Relaxed structures: SnSi3O8

In SnSi3O8, one Si atom in 6 (site 2 of 2) was replaced by B or Sb. All runs used one cell of 24 atoms, in which the atoms and the lattice relaxed.

B substituting for Si (site 2 of 2) in SnSi3O8 (Cmmm), 1 in 6, relaxed in PBEsol (VASP):
24
Lattice="6.1999 -0.1399 0 0.1477 -6.4799 0 -3.1738 3.3099 -5.5208" pbc="T T T"
O 1.704 -3.315 -4.263
O -1.692 -3.235 -4.3
O -1.272 -0.039 -4.274
O 1.172 0.085 -4.27
Si 3.047 -0.022 -4.199
Si 0.075 -3.162 -4.095
Sn 3.082 -3.226 -2.906
O 3.017 -1.156 -2.846
O 3.042 1.118 -2.832
O -0.009 -4.326 -2.681
O 0.016 -2.052 -2.695
Sn -0.092 0.084 -2.621
Si 3.101 0.008 -1.432
O 1.901 -3.349 -1.253
Si 0.021 -3.192 -1.328
O 4.346 -3.224 -1.257
O 4.73 -0.145 -1.264
O 1.334 -0.065 -1.227
O 3.214 -5.261 -0.003
O 6.159 -4.387 -0.003
Si 3.141 -3.524 -0.003
O 0.258 -1.901 -0.003
O 2.789 -1.209 -0.003
B 1.282 -0.879 -0.003

Sb substituting for Si (site 2 of 2) in SnSi3O8 (Cmmm), 1 in 6, relaxed in PBEsol (VASP):
{"group": "Imm2", "cell": {"a": 6.239, "b": 11.585, "c": 6.445}, "sites": [["O", "2a", 0, 0, 0.3256], ["O", "2a", 0, 0, 0.6762], ["O", "2b", 0, 0.5, 0.3049], ["O", "2b", 0, 0.5, 0.6702], ["O", "4d", 0, 0.2398, 0.3213], ["O", "4d", 0, 0.2447, 0.6733], ["O", "8e", 0.1997, 0.3916, 0.0026], ["O", "8e", 0.2239, 0.1304, 0.9898], ["Sb", "2a", 0, 0, 0.0006], ["Si", "2b", 0, 0.5, 0.0315], ["Si", "4d", 0, 0.1213, 0.4994], ["Si", "4d", 0, 0.3757, 0.5017], ["Sn", "4d", 0, 0.2566, 0.997]]}
